Relaxed structures: Hf2ZrGeO8

One point defect at a time was put into Hf2ZrGeO8: O vacancy (3-fold site); Hf interstitial; F interstitial. The perfect cell has 24 atoms. Its lattice was held, and the atoms relaxed.

Hf2ZrGeO8 (I-42m), relaxed in r2SCAN (VASP):
{"group": "I-42m", "cell": {"a": 4.983, "c": 10.451}, "sites": [["Ge", "2a", 0, 0, 0], ["Hf", "4d", 0, 0.5, 0.25], ["O", "8i", 0.1985, 0.1985, 0.6608], ["O", "8i", 0.2144, 0.2144, 0.9102], ["Zr", "2b", 0, 0, 0.5]]}

Hf2ZrGeO8 (I-42m), relaxed in PBEsol (GPAW):
{"group": "I-42m", "cell": {"a": 4.991, "c": 10.383}, "sites": [["Ge", "2a", 0, 0, 0], ["Hf", "4d", 0, 0.5, 0.25], ["O", "8i", 0.1988, 0.1988, 0.6577], ["O", "8i", 0.2156, 0.2156, 0.9079], ["Zr", "2b", 0, 0, 0.5]]}

A neutral O vacancy (3-fold site) in Hf2ZrGeO8 (I-42m), 24-atom cell, relaxed in r2SCAN (VASP):
23
Lattice="0 3.5233 5.2255 0 -3.5233 5.2255 7.0467 0 0" pbc="T T T"
O 5.285 -0.253 1.67
O 1.762 0.23 1.68
Zr 1.762 -1.76 2.613
Ge 5.285 -1.742 2.641
Ge 1.762 1.751 2.6
Zr 5.285 1.765 2.62
O 0.261 1.716 3.549
O 3.262 1.716 3.549
O 3.737 -1.631 3.56
O 6.833 -1.631 3.56
O 5.285 0.4 4.335
Hf 0.043 -0.032 5.187
Hf 3.48 -0.032 5.187
Hf 0.002 3.499 5.253
Hf 3.521 3.499 5.253
O 3.888 -1.771 6.152
O 6.682 -1.771 6.152
O 0.359 1.74 6.151
O 3.164 1.74 6.151
O 1.762 -0.295 6.822
O 5.285 0.248 6.981
O 5.285 -0.31 9.519
O 1.762 0.33 9.497

A neutral O vacancy (3-fold site) in Hf2ZrGeO8 (I-42m), 24-atom cell, relaxed in PBEsol (GPAW):
23
Lattice="0 3.5293 5.1917 0 -3.5293 5.1917 7.0586 0 0" pbc="T T T"
O 5.294 -0.248 1.633
O 1.765 0.219 1.656
Ge 5.294 -1.751 2.626
Ge 1.765 1.753 2.592
Zr 5.294 1.763 2.601
O 3.722 -1.627 3.553
O 6.866 -1.627 3.553
O 0.247 1.719 3.55
O 3.282 1.719 3.55
O 5.294 0.399 4.274
Hf 0.042 -0.03 5.158
Hf 3.488 -0.03 5.158
Hf 0.003 3.506 5.218
Hf 3.527 3.506 5.218
O 3.894 -1.776 6.141
O 6.694 -1.776 6.141
O 0.361 1.745 6.14
O 3.169 1.745 6.14
O 1.765 -0.284 6.76
O 5.294 0.238 6.896
Zr 1.765 1.758 7.783
O 5.294 -0.293 9.418
O 1.765 0.319 9.399

A neutral Hf interstitial in Hf2ZrGeO8 (I-42m), 24-atom cell, relaxed in r2SCAN (VASP):
25
Lattice="0 3.5233 5.2255 0 -3.5233 5.2255 7.0467 0 0" pbc="T T T"
Hf 3.498 -0.012 0.113
O 5.242 0.077 1.143
O 1.963 0.127 1.947
Hf 6.859 -0.133 2.55
Zr 1.856 -1.844 2.854
O 0.349 1.757 3.568
O 3.27 1.78 3.751
O 3.695 -1.714 3.86
O 6.986 -1.741 3.891
O 5.422 0.365 4.088
O 1.768 -0.258 4.45
Hf 3.656 0.048 5.084
Hf 0.1 -0.079 5.525
O 0.302 1.909 6.235
O 7.039 -1.955 6.357
O 3.389 -1.631 6.372
O 3.387 1.676 6.384
O 5.294 0.019 6.542
O 1.511 -0.114 7.102
Zr 5.107 -1.714 7.688
Ge 1.922 -1.7 7.776
Ge 5.004 1.491 7.774
O 5.154 -0.12 9.088
O 1.78 0.256 9.666
Hf 6.902 -0.027 10.127

A neutral Hf interstitial in Hf2ZrGeO8 (I-42m), 24-atom cell, relaxed in PBEsol (GPAW):
25
Lattice="0 3.5293 5.1917 0 -3.5293 5.1917 7.0586 0 0" pbc="T T T"
Hf 3.512 -0.001 0.117
O 5.259 0.064 1.188
O 1.954 0.129 1.881
Hf 6.907 -0.122 2.563
Zr 1.869 -1.858 2.82
O 0.335 1.786 3.56
O 3.292 1.774 3.737
O 6.992 -1.777 3.85
O 3.69 -1.719 3.853
O 5.421 0.365 4.052
O 1.73 -0.26 4.338
Hf 3.631 0.048 5.055
Hf 0.074 -0.072 5.489
O 0.304 1.891 6.242
O 7.021 -1.938 6.344
O 3.425 -1.648 6.346
O 3.393 1.695 6.362
O 5.28 0.022 6.505
O 1.582 -0.112 6.988
Zr 5.122 -1.708 7.641
Ge 1.93 -1.698 7.734
Ge 5.025 1.521 7.726
O 5.155 -0.136 9.047
O 1.791 0.237 9.552
Hf 6.917 -0.027 10.081

A neutral F interstitial in Hf2ZrGeO8 (I-42m), 24-atom cell, spin-polarized, relaxed in r2SCAN (VASP):
25
Lattice="0 3.5233 5.2255 0 -3.5233 5.2255 7.0467 0 0" pbc="T T T"
Hf 0 0 0
O 4.955 -0.338 1.702
O 2.092 0.338 1.702
F 0 0 2.303
Zr 1.691 -1.72 2.629
Zr 5.356 1.72 2.629
O 6.742 -1.969 3.584
O 3.731 -1.84 3.603
O 3.316 1.84 3.603
O 0.304 1.969 3.584
O 1.753 -0.315 4.27
O 5.294 0.315 4.27
Hf 0 0 5.208
Hf 3.523 0 5.25
O 6.648 -1.716 6.123
O 0.398 1.716 6.123
O 3.956 -1.746 6.155
O 3.091 1.746 6.155
O 1.817 -0.246 6.89
O 5.229 0.246 6.89
Ge 1.818 -1.702 7.891
Ge 5.229 1.702 7.891
O 5.299 -0.439 9.564
O 1.748 0.439 9.564
Hf 3.523 0 10.44

A neutral F interstitial in Hf2ZrGeO8 (I-42m), 24-atom cell, spin-polarized, relaxed in PBEsol (GPAW):
25
Lattice="0 3.5293 5.1917 0 -3.5293 5.1917 7.0586 0 0" pbc="T T T"
Hf 0 0 0.027
O 4.974 -0.314 1.651
O 2.085 0.314 1.651
F 0 0 2.363
Zr 1.691 -1.715 2.607
Zr 5.367 1.715 2.607
O 6.752 -1.964 3.596
O 3.73 -1.835 3.586
O 3.329 1.835 3.586
O 0.306 1.964 3.596
O 1.763 -0.316 4.216
O 5.295 0.316 4.216
Hf 0 0 5.16
Hf 3.529 0 5.218
O 3.979 -1.743 6.135
O 6.68 -1.714 6.125
O 0.379 1.714 6.125
O 3.079 1.743 6.135
O 1.81 -0.245 6.821
O 5.249 0.245 6.821
Ge 1.816 -1.726 7.824
Ge 5.243 1.726 7.824
O 5.316 -0.444 9.47
O 1.743 0.444 9.47
Hf 3.529 0 10.368
